Relaxed structures: SnGeSi

Biaxial strain was applied to SnGeSi in the (0001) plane. Positive strain is tensile. Indices refer to the conventional cell of the ordered crystal (P-3m1). The atoms and the rest of the lattice relaxed, so that the only stress is the imposed one.

SnGeSi (P-3m1), relaxed in r2SCAN (VASP):
{"group": "P-3m1", "cell": {"a": 4.16, "c": 10.25}, "sites": [["Ge", "2d", "1/3", "2/3", 0.2325], ["Si", "2d", "1/3", "2/3", 0.4666], ["Sn", "2c", 0, 0, 0.1377]]}

SnGeSi (P-3m1), +1.5% biaxial strain in the (0001) plane, relaxed in r2SCAN (VASP):
{"group": "P-3m1", "cell": {"a": 4.223, "c": 10.191}, "sites": [["Ge", "2d", "1/3", "2/3", 0.2313], ["Si", "2d", "1/3", "2/3", 0.467], ["Sn", "2c", 0, 0, 0.1388]]}

SnGeSi (P-3m1), +1.5% biaxial strain in the (0001) plane, relaxed in PBEsol (Quantum ESPRESSO):
{"group": "P-3m1", "cell": {"a": 4.211, "c": 10.153}, "sites": [["Ge", "2d", "1/3", "2/3", 0.2313], ["Si", "2d", "1/3", "2/3", 0.4677], ["Sn", "2c", 0, 0, 0.1386]]}

SnGeSi (P-3m1), +3% biaxial strain in the (0001) plane, relaxed in r2SCAN (VASP):
{"group": "P-3m1", "cell": {"a": 4.285, "c": 10.136}, "sites": [["Ge", "2d", "1/3", "2/3", 0.23], ["Si", "2d", "1/3", "2/3", 0.4672], ["Sn", "2c", 0, 0, 0.1398]]}

SnGeSi (P-3m1), +3% biaxial strain in the (0001) plane, relaxed in PBEsol (Quantum ESPRESSO):
{"group": "P-3m1", "cell": {"a": 4.274, "c": 10.092}, "sites": [["Ge", "2d", "1/3", "2/3", 0.2299], ["Si", "2d", "1/3", "2/3", 0.4679], ["Sn", "2c", 0, 0, 0.1397]]}

SnGeSi (P-3m1), +4.5% biaxial strain in the (0001) plane, relaxed in r2SCAN (VASP):
{"group": "P-3m1", "cell": {"a": 4.348, "c": 10.082}, "sites": [["Ge", "2d", "1/3", "2/3", 0.2287], ["Si", "2d", "1/3", "2/3", 0.4674], ["Sn", "2c", 0, 0, 0.1408]]}

SnGeSi (P-3m1), +4.5% biaxial strain in the (0001) plane, relaxed in PBEsol (Quantum ESPRESSO):
{"group": "P-3m1", "cell": {"a": 4.336, "c": 10.034}, "sites": [["Ge", "2d", "1/3", "2/3", 0.2285], ["Si", "2d", "1/3", "2/3", 0.4682], ["Sn", "2c", 0, 0, 0.1408]]}

SnGeSi (P-3m1), +4.5% biaxial strain in the (0001) plane, other dimensions held, relaxed in r2SCAN (VASP):
{"group": "P-3m1", "cell": {"a": 4.348, "c": 10.25}, "sites": [["Ge", "2d", "1/3", "2/3", 0.2298], ["Si", "2d", "1/3", "2/3", 0.4667], ["Sn", "2c", 0, 0, 0.1402]]}

SnGeSi (P-3m1), +4.5% biaxial strain in the (0001) plane, other dimensions held, relaxed in PBEsol (Quantum ESPRESSO):
{"group": "P-3m1", "cell": {"a": 4.336, "c": 10.218}, "sites": [["Ge", "2d", "1/3", "2/3", 0.2296], ["Si", "2d", "1/3", "2/3", 0.4672], ["Sn", "2c", 0, 0, 0.1399]]}
